Relaxed structures: SbFeSe3

A uniaxial stress strained SbFeSe3 along [11-20]. Positive strain is tensile. Indices refer to the conventional cell of the ordered crystal (R3c). The atoms and the rest of the lattice relaxed, so that the only stress is the imposed one.

SbFeSe3 (R3), spin-polarized, relaxed in PBEsol (VASP):
{"group": "R3", "cell": {"a": 6.732, "c": 16.868}, "sites": [["Fe", "3a", 0, 0, 0.2183], ["Fe", "3a", 0, 0, 0.7184], ["Sb", "3a", 0, 0, 0.003], ["Sb", "3a", 0, 0, 0.503], ["Se", "9b", 0.0771, 0.3476, 0.2852], ["Se", "9b", 0.0772, 0.7294, 0.7852]]}

SbFeSe3 (R3), -1.6% uniaxial strain along [11-20], spin-polarized, relaxed in PBEsol (VASP):
10
Lattice="3.3125 -5.6558 -1.9888 0.0007 -5.6264 3.8934 -3.3118 -5.6552 -1.9892" pbc="T T T"
Se -1.387 -7.677 -2.369
Se 1.243 -10.467 -1.555
Se -1.924 -10.49 -0.423
Fe -0.01 -12.162 -0.08
Se 2.684 -7.66 -0.113
Sb 0 -8.524 -0.036
Fe 0.012 -3.694 -0.038
Sb 0.001 -0.055 0.006
Se 0.63 -10.473 1.833
Se -1.242 -7.624 2.381

SbFeSe3 (R3), -0.8% uniaxial strain along [11-20], spin-polarized, relaxed in PBEsol (VASP):
10
Lattice="3.3389 -5.6395 -1.9645 0 -5.6265 3.8915 -3.3393 -5.6396 -1.9647" pbc="T T T"
Se -1.409 -7.65 -2.337
Se 1.265 -10.452 -1.522
Se -1.931 -10.463 -0.391
Se 2.698 -7.641 -0.097
Fe -0.006 -12.142 -0.037
Sb 0 -8.507 -0.016
Fe 0.005 -3.689 -0.017
Sb 0 -0.053 0.003
Se 0.641 -10.455 1.848
Se -1.264 -7.625 2.389

SbFeSe3 (R3), +0.8% uniaxial strain along [11-20], spin-polarized, relaxed in PBEsol (VASP):
10
Lattice="3.3932 -5.6115 -1.9253 0.0004 -5.6213 3.8799 -3.3928 -5.6112 -1.9255" pbc="T T T"
Se -1.45 -7.6 -2.285
Se 1.305 -10.422 -1.474
Se -1.943 -10.412 -0.346
Se 2.729 -7.608 -0.074
Fe 0.007 -12.103 0.031
Sb 0 -8.475 0.011
Fe -0.005 -3.679 0.016
Sb 0 -0.051 -0.004
Se 0.665 -10.419 1.867
Se -1.304 -7.621 2.391

SbFeSe3 (R3), +1.6% uniaxial strain along [11-20], spin-polarized, relaxed in PBEsol (VASP):
10
Lattice="3.4236 -5.6003 -1.9019 0.0057 -5.6223 3.8775 -3.4162 -5.595 -1.9043" pbc="T T T"
Se -1.467 -7.573 -2.253
Se 1.334 -10.411 -1.443
Se -1.944 -10.389 -0.323
Se 2.751 -7.594 -0.055
Sb 0.005 -8.463 0.029
Fe -0.008 -3.674 0.035
Sb 0.001 -0.049 -0.006
Fe 0.025 -12.09 0.071
Se 0.681 -10.403 1.881
Se -1.317 -7.623 2.397

SbFeSe3 (R3), +1.6% uniaxial strain along [11-20], other dimensions held, spin-polarized, relaxed in PBEsol (VASP):
{"group": "Cc", "cell": {"a": 11.66, "b": 6.84, "c": 6.836, "beta": 124.65}, "sites": [["Fe", "4a", 0.4675, 0.2511, 0.155], ["Sb", "4a", 0.2544, 0.25, 0.5122], ["Se", "4a", 0.2086, 0.3482, 0.8549], ["Se", "4a", 0.3989, 0.0365, 0.3532], ["Se", "4a", 0.4974, 0.442, 0.8555]]}
